Relaxed structures: Ba3ScTi2O9

One point defect at a time was put into Ba3ScTi2O9: O vacancy (next to 1 Sc and 1 Ti); Sc-on-Ti antisite. The perfect cell has 30 atoms. Its lattice was held, and the atoms relaxed.

Ba3ScTi2O9 (P-3m1), spin-polarized, relaxed in PBEsol:
{"group": "P-3m1", "cell": {"a": 5.698, "c": 6.985}, "sites": [["Ba", "1a", 0, 0, 0], ["Ba", "2d", "1/3", "2/3", 0.6699], ["O", "3e", 0, 0.5, 0], ["O", "6i", 0.1723, 0.3447, 0.325], ["Sc", "1b", 0, 0, 0.5], ["Ti", "2d", "1/3", "2/3", 0.1697]]}

A neutral O vacancy (next to 1 Sc and 1 Ti) in Ba3ScTi2O9 (P-3m1), 30-atom cell, spin-polarized, relaxed in PBEsol:
29
Lattice="5.698 0 0 -2.849 4.9346 0 0 0 13.9703" pbc="T T T"
O 1.431 2.463 0.08
Ti 2.795 1.676 1.16
O 4.24 0.842 2.223
Ba -0.003 3.291 2.212
O 1.529 0.789 2.382
O 2.93 3.216 2.382
Sc 5.543 0.089 3.366
Ba 2.868 1.634 4.656
O -0.018 1.725 4.694
O 1.346 4.088 4.694
Ti 0.173 3.19 5.983
O -1.467 2.558 6.826
O -0.1 4.926 6.826
O 1.417 2.472 7.024
Ba -2.838 4.928 7.058
Ti 2.881 1.626 8.243
O 1.516 0.83 9.24
O 4.282 0.817 9.151
O 2.888 3.206 9.24
Ba 0.002 3.289 9.387
Sc -0.001 0 10.525
O 0.003 1.702 11.692
Ba 2.831 1.655 11.722
O -1.377 4.085 11.682
O 1.377 4.081 11.692
Ti -0.056 3.322 12.792
Ba 5.673 0.014 13.943
O 2.831 0.004 13.967
O 4.261 2.48 13.967

A neutral Sc-on-Ti antisite in Ba3ScTi2O9 (P-3m1), 30-atom cell, spin-polarized, relaxed in PBEsol:
30
Lattice="5.698 0 0 -2.849 4.9346 0 0 0 13.9703" pbc="T T T"
Ti 2.849 1.645 1.163
O 1.478 0.853 2.215
O 4.22 0.853 2.215
O 2.849 3.228 2.215
Ba 0 3.29 2.306
Sc 0 0 3.442
O 0 1.644 4.641
O -1.425 4.113 4.641
O 1.425 4.113 4.641
Ba 2.849 1.645 4.66
Sc 0 3.29 5.852
Ba 0 0 6.992
O 2.849 0.057 7.062
O 1.474 2.439 7.062
O 4.224 2.439 7.062
Ti 2.849 1.645 8.173
O 1.467 0.847 9.312
O 4.231 0.847 9.312
O 2.849 3.241 9.312
Ba 0 3.29 9.332
Sc 0 0 10.492
Ba 2.849 1.645 11.658
O 0 1.703 11.712
O -1.374 4.083 11.712
O 1.374 4.083 11.712
Ti 0 3.29 12.798
O -1.421 2.469 13.95
O 1.421 2.469 13.95
O 0 4.931 13.95
Ba 0 0 13.953
